Relaxed structures: InGa2N3

In InGa2N3, one Ga atom in 12 (site 2 of 4) was replaced by Mg, Al or Ge. All runs used one cell of 36 atoms, in which the atoms and the lattice relaxed.

Mg substituting for Ga (site 2 of 4) in InGa2N3 (P3m1), 1 in 12, spin-polarized, relaxed in PBEsol (VASP):
{"group": "P31m", "cell": {"a": 5.713, "c": 16.224}, "sites": [["Ga", "1a", 0, 0, 0.9937], ["Ga", "2b", "1/3", "2/3", 0.6801], ["Ga", "2b", "1/3", "2/3", 0.9952], ["Ga", "3c", 0, 0.3317, 0.8379], ["Ga", "3c", 0, 0.3323, 0.152], ["In", "1a", 0, 0, 0.3264], ["In", "2b", "1/3", "2/3", 0.3241], ["In", "3c", 0, 0.3366, 0.512], ["Mg", "1a", 0, 0, 0.6801], ["N", "1a", 0, 0, 0.1153], ["N", "1a", 0, 0, 0.4575], ["N", "1a", 0, 0, 0.8074], ["N", "2b", "1/3", "2/3", 0.1164], ["N", "2b", "1/3", "2/3", 0.4544], ["N", "2b", "1/3", "2/3", 0.8019], ["N", "3c", 0, 0.3316, 0.2712], ["N", "3c", 0, 0.3352, 0.9598], ["N", "3c", 0, 0.3514, 0.6424]]}

Al substituting for Ga (site 2 of 4) in InGa2N3 (P3m1), 1 in 12, relaxed in PBEsol (VASP):
{"group": "P31m", "cell": {"a": 5.695, "c": 16.203}, "sites": [["Al", "1a", 0, 0, 0.6812], ["Ga", "1a", 0, 0, 0.9958], ["Ga", "2b", "1/3", "2/3", 0.6809], ["Ga", "2b", "1/3", "2/3", 0.9954], ["Ga", "3c", 0, 0.332, 0.8378], ["Ga", "3c", 0, 0.3337, 0.1532], ["In", "1a", 0, 0, 0.3242], ["In", "2b", "1/3", "2/3", 0.3252], ["In", "3c", 0, 0.3322, 0.5106], ["N", "1a", 0, 0, 0.1159], ["N", "1a", 0, 0, 0.4559], ["N", "1a", 0, 0, 0.7982], ["N", "2b", "1/3", "2/3", 0.1155], ["N", "2b", "1/3", "2/3", 0.4572], ["N", "2b", "1/3", "2/3", 0.8009], ["N", "3c", 0, 0.3254, 0.6449], ["N", "3c", 0, 0.3328, 0.9579], ["N", "3c", 0, 0.3341, 0.2718]]}

Ge substituting for Ga (site 2 of 4) in InGa2N3 (P3m1), 1 in 12, relaxed in PBEsol (VASP):
{"group": "P31m", "cell": {"a": 5.709, "c": 16.316}, "sites": [["Ga", "1a", 0, 0, 0.9968], ["Ga", "2b", "1/3", "2/3", 0.6823], ["Ga", "2b", "1/3", "2/3", 0.9964], ["Ga", "3c", 0, 0.3337, 0.1533], ["Ga", "3c", 0, 0.3366, 0.8395], ["Ge", "1a", 0, 0, 0.6822], ["In", "1a", 0, 0, 0.3231], ["In", "2b", "1/3", "2/3", 0.3242], ["In", "3c", 0, 0.3318, 0.5083], ["N", "1a", 0, 0, 0.1154], ["N", "1a", 0, 0, 0.4547], ["N", "1a", 0, 0, 0.7989], ["N", "2b", "1/3", "2/3", 0.115], ["N", "2b", "1/3", "2/3", 0.4563], ["N", "2b", "1/3", "2/3", 0.8015], ["N", "3c", 0, 0.3218, 0.6461], ["N", "3c", 0, 0.3324, 0.9579], ["N", "3c", 0, 0.3341, 0.2707]]}
